Relaxed structures: CuGeO3

In CuGeO3, every Cu atom was replaced by Mn, Fe or Zn. Each began in the structure of CuGeO3, and the atoms and the lattice relaxed within its symmetry.

MnGeO3 (Pmma), spin-polarized, not the ground state, unstable to distortion according to a learned potential, relaxed in rVV10 (doubtful: two programs disagree under rVV10):
{"group": "Pmma", "cell": {"a": 8.357, "b": 3.135, "c": 4.802}, "sites": [["Ge", "2f", 0.25, 0.5, 0.4662], ["Mn", "2a", 0, 0, 0], ["O", "2e", 0.25, 0, 0.6825], ["O", "4j", 0.0819, 0.5, 0.2315]]}

FeGeO3 (Pmma), spin-polarized, unstable to distortion according to a learned potential, relaxed in rVV10 (doubtful: two programs disagree under rVV10):
{"group": "Pmma", "cell": {"a": 7.868, "b": 3.092, "c": 4.942}, "sites": [["Fe", "2a", 0, 0, 0], ["Ge", "2f", 0.25, 0.5, 0.4668], ["O", "2e", 0.25, 0, 0.679], ["O", "4j", 0.072, 0.5, 0.2403]]}

ZnGeO3 (Pmma), unstable to distortion according to a learned potential, relaxed in r2SCAN+rVV10 (doubtful: two programs disagree under rVV10):
{"group": "Pmma", "cell": {"a": 8.1, "b": 2.99, "c": 4.743}, "sites": [["Ge", "2f", 0.25, 0.5, 0.4575], ["O", "2e", 0.25, 0, 0.6728], ["O", "4j", 0.0793, 0.5, 0.2372], ["Zn", "2a", 0, 0, 0]]}

ZnGeO3 (Pmma), unstable to distortion according to a learned potential, relaxed in rVV10 (doubtful: two programs disagree under rVV10):
{"group": "Pmma", "cell": {"a": 8.321, "b": 3.052, "c": 4.814}, "sites": [["Ge", "2f", 0.25, 0.5, 0.4532], ["O", "2e", 0.25, 0, 0.6705], ["O", "4j", 0.0794, 0.5, 0.235], ["Zn", "2a", 0, 0, 0]]}

FeGeO3 (Pmma), held on the lattice of CuGeO3, spin-polarized, relaxed in r2SCAN+rVV10 (doubtful: two programs disagree under rVV10):
{"group": "Pmma", "cell": {"a": 8.186, "b": 2.939, "c": 4.843}, "sites": [["Fe", "2a", 0, 0, 0], ["Ge", "2f", 0.25, 0.5, 0.4523], ["O", "2e", 0.25, 0, 0.6663], ["O", "4j", 0.0774, 0.5, 0.2427]]}

FeGeO3 (Pmma), held on the lattice of CuGeO3, spin-polarized, relaxed in rVV10 (doubtful: two programs disagree under rVV10):
{"group": "Pmma", "cell": {"a": 8.33, "b": 2.998, "c": 4.943}, "sites": [["Fe", "2a", 0, 0, 0], ["Ge", "2f", 0.25, 0.5, 0.4557], ["O", "2e", 0.25, 0, 0.6747], ["O", "4j", 0.0787, 0.5, 0.2379]]}
